Hexagonal CoPtNi6 from first principles

The starting structure is a calculated one from the Alexandria database (agm003770113).

How was it computed?
r2SCAN: meta-GGA DFT (our DFT code), gave the structure
HISS: hybrid DFT (our DFT code), relaxed for itself
PBEsol: plane-wave DFT (our DFT code), relaxed for itself

Computing times, on virtual CPUs of a shared AMD EPYC server
Method | k-points | One run
r2SCAN (our DFT code) | 9×9×9 | 3.5 min on 1 CPU
PBEsol (our DFT code) | 9×9×9 | 1.8 min on 1 CPU
rMS-RPBEl (VASP) | 9×9×9 | not given
r2SCAN+rVV10 (our DFT code) | 9×9×9 | 2.2 min on 1 CPU
HSE06 (our DFT code) | 7×7×7 | 1.8 min on 12 CPUs
HISS (our DFT code) | 7×7×7 | 98 s on 12 CPUs
PBEsol+DMFT (w2dynamics) | 12×12×12 | not given
One run is the wall time to compute the 8-atom cell from scratch, at fixed geometry with those k-points, plus any analysis of its bands, orbitals and charges, which differs between methods. DMFT's k-points and times are for primitive cells, which can have fewer atoms, and one run covers its bands and all the iterations of its loop.

r2SCAN tends to overstate a metal's moments. HISS tends to make a metal's bands too wide and its moments too large, so a GGA is often nearer to measurement. HISS is a doubly range-separated hybrid on PBE, with exact exchange only at middle range. The density of states is a broadened average over interpolated bands, and can be 20% or more from the value at the Fermi level itself. Bulk CoPtNi6 was computed with parallel spins. At its relaxed geometry under PBEsol, the lower of two antiparallel starts ends about 40 meV per magnetic atom higher, and no other order was tried.

Where are the atoms?
data_CoPtNi6
_symmetry_space_group_name_H-M 'P-6m2'
_symmetry_Int_Tables_number 187
_cell_length_a 5.035
_cell_length_b 5.035
_cell_length_c 4.108
_cell_angle_alpha 90
_cell_angle_beta 90
_cell_angle_gamma 120
loop_
_atom_site_label
_atom_site_fract_x
_atom_site_fract_y
_atom_site_fract_z
Co1 0.6667 0.3333 0
Ni1 0.1709 0.3418 0
Ni2 0.5009 0.0018 0.5
Pt1 0 0 0.5

What does the calculation predict?
Property | Method and value
Formation energy (eV/atom) | r2SCAN gives 0.006, PBEsol gives 0.005
Spin moment per atom (μB) | r2SCAN gives 0.87, HISS gives 0.97, PBEsol gives 0.74
Volume per atom (Å³) | r2SCAN gives 11.27, HISS gives 12.72, PBEsol gives 11.10
Bulk modulus (GPa) | r2SCAN gives 220, PBEsol gives 236
Density of states at E_F (states/eV per atom) | r2SCAN gives 1.42, HISS gives 0.24, PBEsol gives 1.64

It has no band gap in r2SCAN, and the states at the Fermi level are mainly Ni d. It has none in HISS either. Dynamical mean-field theory (PBEsol+DMFT in w2dynamics; U = 7.3 eV and J = 0.88 eV on Co d; U = 8.5 eV and J = 0.93 eV on Ni d) describes the paramagnet at 600 K. Such results depend on U and J. The paramagnet is a metal whose quasiparticles are damped, so its mass enhancement is rough. It has a mass enhancement of 2.7 and unscreened d moments of up to 1.6 μB.

What is known of its stability?
At 0 K, PBEsol finds no imaginary vibration at the zone centre.